Computed properties of TiBiO3 (R-3)

The starting structure is that of TiVO3 (R-3), with V replaced by Bi.

How was it computed?
We optimised the atoms and lattice with plane-wave PBE+D3(BJ), keeping the symmetry. We then ran the hybrid HSE06 on the result.

Computing times, on virtual CPUs of a shared Intel Xeon (Granite Rapids) server
Method | k-points | One run
PBE+D3(BJ) | 5×5×5 | 44 s on 1 CPU
r2SCAN+rVV10 | 5×5×5 | 90 s on 2 CPUs
HSE06 | 3×3×3 | 76 s on 1 CPU
One run is the wall time to compute the 10-atom cell from scratch, at fixed geometry with those k-points, plus any analysis of its bands, orbitals and charges, which differs between methods.

A machine-learned potential finds that this structure, once disturbed, distorts and gains at least 26 meV per atom. The HSE06 k-mesh misses a band edge, which was reached by a step of 0.46 eV along the PBE+D3(BJ) bands. Spin-orbit coupling is left out of the properties listed below, though the crystal holds Bi.

Where are the atoms?
The crystal is trigonal (R-3). Its primitive cell in POSCAR format:
TiBiO3
1.0
2.7004 1.5591 5.361
-2.7004 1.5591 5.361
0 -3.1181 5.361
O Ti Bi
6 2 2
Direct
0.5689 0.1451 0.0039
0.1451 0.0039 0.5689
0.0039 0.5689 0.1451
0.9961 0.4311 0.8549
0.8549 0.9961 0.4311
0.4311 0.8549 0.9961
0.8433 0.8433 0.8433
0.1567 0.1567 0.1567
0.5987 0.5987 0.5987
0.4013 0.4013 0.4013

What is known of its stability?
At 0 K, PBE+D3(BJ) finds no imaginary vibration at the zone centre, though the machine-learned potential SevenNet-0+D3(BJ) finds it unstable, with imaginary vibration in a supercell of 80 atoms (down to 52i cm⁻¹).

What does the calculation predict?
Band gap (eV): PBE+D3(BJ) gives 0.78, HSE06 gives 1.61
Formation energy (eV/atom): PBE+D3(BJ) gives −2.100
Volume per atom (Å³): PBE+D3(BJ) gives 13.54
Bulk modulus (GPa): PBE+D3(BJ) gives 32

In PBE+D3(BJ) the gap is indirect; the valence edge is mainly Bi p and O p; the conduction edge is mainly Bi p and Ti d. The machine-learned potential SevenNet-0+D3(BJ) disagrees on the volume per atom, giving 14.60 Å³.